Computed properties of SrMn2N3 (Cmcm)

SrMn2N3 was derived from BaMn2N3 (Cmcm) by replacing Ba by Sr.

How was it computed?
Structure relaxed by r2SCAN in the program VASP. Also run on that structure: TM (VASP). Relaxed separately: PBEsol (VASP) and the machine-learned potential PET-OMat-S.

Computing times, on virtual CPUs of a shared Intel Xeon server
Method | k-points | One run
r2SCAN (VASP) | 5×5×7 | not given
PBEsol (VASP) | 5×5×7 | not given
TM (VASP) | 5×5×7 | not given
PET-OMat-S | n/a | under 1 s on 1 CPU
PBEsol+DMFT (w2dynamics) | 8×6×6 | 8.8 min on 8 CPUs
One run is the wall time to compute the 12-atom cell from scratch, at fixed geometry with those k-points, plus any analysis of its bands, orbitals and charges, which differs between methods. DMFT's k-points and times are for primitive cells, which can have fewer atoms, and one run covers its bands and all the iterations of its loop.

A machine-learned potential finds that this structure, once disturbed, distorts and gains at least 14 meV per atom. The properties listed below are for a state with no moment on Mn. The formation energy's elemental references include antiferromagnetic fcc Mn. TM is Tao and Mo's meta-GGA, which comes from an expansion of the density matrix. The density of states is a broadened average over interpolated bands, and can be 20% or more from the value at the Fermi level itself. The k-mesh alone can make changes of about 3% in the density of states, so its trend here is hardly resolved.

Where are the atoms?
The crystal is orthorhombic (Cmcm). Its primitive cell in POSCAR format:
SrMn2N3
1.0
3.7288 -4.75 0
3.7288 4.75 0
0 0 4.6774
N Mn Sr
6 4 2
Direct
0.4132 0.5868 0.75
0.5868 0.4132 0.25
0.3121 0.1131 0.75
0.6879 0.8869 0.25
0.1131 0.3121 0.25
0.8869 0.6879 0.75
0.3349 0.3349 0.5
0.6651 0.6651 0.5
0.6651 0.6651 0
0.3349 0.3349 0
0.8114 0.1886 0.75
0.1886 0.8114 0.25

What does the calculation predict?
Method | Formation energy (eV/atom) | Volume per atom (Å³) | Density of states within 0.4 eV of E_F (states/eV per atom)
r2SCAN | −0.505 | 13.81 | 0.53
PBEsol | −0.632 | 13.47 | 0.58
PET-OMat-S | −0.577 | 13.98 | n/a
TM | n/a | n/a | 0.58

It has no band gap in r2SCAN, and the states at the Fermi level are mainly Mn d. Dynamical mean-field theory (PBEsol+DMFT in w2dynamics; U = 6.8 eV and J = 0.76 eV on Mn d; a static U of 6 eV on N p) describes the paramagnet at 600 K. Such results depend on U and J, and some true Mott insulators stay metals. The paramagnet is a Fermi liquid. It has a mass enhancement of 1.6 and no large unscreened d moment.

What is known of its stability?
At 0 K, PET-OMat-S finds it unstable, with imaginary vibration at the zone centre (down to 58i cm⁻¹).